Relaxed structures: HfZrS4

In strained HfZrS4, one S atom in 16 (next to 1 Hf and 2 Zr) was replaced by Cl or As. All runs used one cell of 24 atoms, in which the atoms and the lattice normal to the strained plane relaxed.

HfZrS4 (P2/m), under +2% of biaxial strain in the (100) plane ({0001} on the underlying hexagonal axes), relaxed in PBE+D3(BJ):
{"group": "P2/m", "cell": {"a": 5.697, "b": 3.694, "c": 6.394, "beta": 90.04}, "sites": [["Hf", "1f", 0, 0.5, 0.5], ["S", "2m", 0.2497, 0, 0.6645], ["S", "2n", 0.2503, 0.5, 0.169], ["Zr", "1a", 0, 0, 0]]}

Cl substituting for S (next to 1 Hf and 2 Zr) in HfZrS4 (P2/m), under +2% of biaxial strain in the (100) plane ({0001} on the underlying hexagonal axes), 1 in 16, relaxed in PBE+D3(BJ):
24
Lattice="0 -6.3925 -5.7271 0 -6.3963 5.7257 -7.389 -0.0019 5.7264" pbc="T T T"
S -1.811 -7.494 -1.458
S -0.003 -4.248 -1.415
Zr -3.583 -6.472 -0.077
Hf -1.822 -9.62 0.013
Hf -1.872 -3.225 0.014
S -1.829 -11.721 1.447
S -3.679 -8.528 1.421
Cl -5.542 -5.315 1.45
S -1.865 -5.327 1.448
S -3.719 -2.155 1.43
S -0.015 -2.133 1.422
S -7.367 -10.656 4.322
S -3.717 -10.656 4.322
S -1.884 -7.496 4.269
S -5.542 -7.448 4.271
S -3.692 -4.25 4.311
S -5.542 -1.065 4.305
Zr -0.111 -6.474 5.649
Hf -5.542 -9.474 5.664
Hf -5.542 -3.183 5.723
Zr -7.371 -6.358 5.77
Zr -3.712 -6.358 5.77
S -7.365 -8.551 7.155
S -5.542 -5.283 7.198

As substituting for S (next to 1 Hf and 2 Zr) in HfZrS4 (P2/m), under +2% of biaxial strain in the (100) plane ({0001} on the underlying hexagonal axes), 1 in 16, relaxed in PBE+D3(BJ):
24
Lattice="0 -6.4514 -5.6888 0 -6.3375 5.555 -7.389 0.0569 5.6219" pbc="T T T"
S -1.826 -7.475 -1.515
Hf -1.858 -9.587 -0.11
Zr -3.694 -6.396 -0.101
Zr -0.014 -6.392 -0.049
Hf -1.837 -3.192 -0.043
S -1.85 -11.709 1.292
S -3.691 -8.566 1.328
S -0.006 -8.549 1.32
S -1.845 -5.315 1.359
S -3.689 -2.154 1.387
S -0.003 -2.171 1.395
As -5.542 -5.356 1.547
S -7.374 -10.571 4.091
S -3.709 -10.571 4.091
S -5.542 -7.36 4.091
S -1.869 -7.418 4.107
S -7.376 -4.184 4.144
S -3.707 -4.184 4.144
S -5.542 -1.029 4.176
Hf -5.542 -9.515 5.51
Zr 0 -6.339 5.521
Zr -3.681 -6.335 5.573
Hf -5.542 -3.144 5.603
S -5.542 -5.274 6.998
